Relaxed structures: Fe7Co4Ni3

Shear strain was applied to Fe7Co4Ni3 between [001] and [010]. The strain is the decrease of the right angle between them, in hundredths of a radian. Indices refer to the conventional cell of the ordered crystal (Pm). On the tetragonal axes of the simpler crystal in which Co and Ni aren't told apart, [001] is of the type <310> and [010] is of the type <001>. Only the atoms relaxed in the strained cells.

Fe7Co4Ni3 (Pm), +0.75% shear strain between [001] and [010], spin-polarized, relaxed in PBEsol:
14
Lattice="-0.7916 -0.003 -5.5404 0.013 3.4446 0 7.9268 0.0296 -0.0002" pbc="T T T"
Ni 3.184 1.735 -5.538
Ni 5.551 1.743 -4.765
Fe 1.589 0.007 -4.744
Fe 3.966 0.016 -3.954
Co -0.01 1.721 -3.941
Fe 6.338 0.024 -3.168
Co 2.379 1.731 -3.177
Co 4.769 1.742 -2.379
Fe 0.799 3.445 -2.374
Fe 3.176 0.013 -1.583
Ni 7.144 1.748 -1.571
Fe 5.55 0.022 -0.798
Co 1.606 1.728 -0.793
Fe 0.014 3.442 -0.001

Fe7Co4Ni3 (Pm), +1.5% shear strain between [001] and [010], spin-polarized, relaxed in PBEsol:
14
Lattice="-0.7916 -0.0059 -5.5404 0.0259 3.4446 0 7.9268 0.0593 -0.0002" pbc="T T T"
Ni 3.191 1.748 -5.538
Ni 5.557 1.763 -4.765
Fe 1.589 0.014 -4.744
Fe 3.966 0.032 -3.954
Co -0.004 1.719 -3.94
Co 2.386 1.741 -3.177
Fe 6.364 3.492 -3.168
Co 4.775 1.761 -2.379
Fe 0.812 3.446 -2.374
Fe 3.176 0.026 -1.583
Ni 7.15 1.774 -1.571
Fe 5.55 0.043 -0.798
Co 1.613 1.734 -0.792
Fe 0.027 3.44 -0.001

Fe7Co4Ni3 (Pm), +2.25% shear strain between [001] and [010], spin-polarized, relaxed in PBEsol:
14
Lattice="-0.7916 -0.0089 -5.5404 0.0389 3.4446 0 7.9268 0.0889 -0.0002" pbc="T T T"
Ni 3.197 1.761 -5.538
Ni 5.563 1.784 -4.765
Fe 1.589 0.021 -4.744
Fe 3.966 0.048 -3.954
Co 0.003 1.717 -3.94
Co 2.392 1.75 -3.177
Fe 6.377 3.515 -3.168
Co 4.782 1.78 -2.379
Fe 0.825 3.447 -2.374
Fe 3.176 0.039 -1.583
Ni 7.157 1.8 -1.571
Fe 5.55 0.065 -0.798
Co 1.619 1.74 -0.792
Fe 0.04 3.438 -0.001
